Relaxed structures from a DFT study of interstitial Ru in ZnO (P63mc)

They can include metastable forms and reference structures, such as a clean host or a free molecule. Learned potentials proposed many of the starting structures, and made any amorphous part.

A periodic cell (O36RuZn36, charge +4, atomic moments summing to 1.9 μB), relaxed in r2SCAN:
73
Lattice="9.7064 0 0 4.8532 8.406 0 0 0 10.4233" pbc="T T T"
Zn 11.317 4.61 0.005
Zn 4.891 4.687 0.039
Zn 8.07 4.666 0.019
Zn 3.276 1.892 0.106
Zn 6.516 1.874 0.051
Ru 0.13 0.051 0.919
O 13.07 7.559 1.927
O 6.482 1.863 1.997
O 4.859 4.685 1.99
O 8.08 4.667 1.979
O 11.317 4.653 1.962
O 9.684 7.479 1.956
O 9.723 1.668 2.135
O 3.231 1.866 2.066
O 6.288 7.625 2.062
Zn 9.698 3.682 2.53
Zn 8.075 6.538 2.545
Zn 4.87 0.934 2.62
Zn 6.453 3.724 2.622
Zn 3.244 3.753 2.615
Zn 11.254 6.502 2.572
Zn 7.958 0.983 2.841
Zn 4.792 6.397 2.823
Zn 1.748 1.067 2.975
O 9.721 3.711 4.517
O 11.342 6.549 4.51
O 8.069 6.567 4.513
O 4.883 0.95 4.577
O 6.446 3.721 4.582
O 3.265 3.757 4.574
O 4.843 6.535 4.731
O 8.071 0.927 4.768
O 1.628 0.949 4.92
Zn 8.082 4.666 5.064
Zn 11.343 4.673 5.124
Zn 9.719 7.489 5.126
Zn 3.373 1.949 5.257
Zn 6.433 1.903 5.301
Zn 9.643 1.935 5.276
Zn 4.866 4.628 5.291
Zn 6.494 7.396 5.265
Zn 12.894 7.441 5.275
O 8.034 4.631 7.039
O 11.379 4.654 7.096
O 9.729 7.519 7.097
O 3.306 1.9 7.24
Zn 1.678 0.967 7.339
O 6.473 1.865 7.283
O 4.859 4.655 7.267
O 12.914 7.437 7.274
O 9.685 1.887 7.408
O 6.479 7.436 7.373
Zn 8.248 6.435 7.644
Zn 8.024 0.875 7.744
Zn 9.701 3.918 7.656
Zn 11.254 6.489 7.737
Zn 4.781 6.482 7.791
Zn 4.867 0.912 7.89
Zn 3.23 3.747 7.883
Zn 6.485 3.736 7.851
Zn 6.667 7.464 9.521
Zn 9.785 2.046 9.567
O 9.685 3.886 9.662
O 8.206 6.447 9.653
O 11.164 6.442 9.708
O 6.478 3.721 9.821
O 4.879 0.953 9.857
O 3.263 3.743 9.852
O 4.873 6.714 9.979
O 8.312 0.808 10.051
O 1.557 0.897 10.085
Zn 12.677 7.267 10.303
Zn 9.656 7.492 10.42
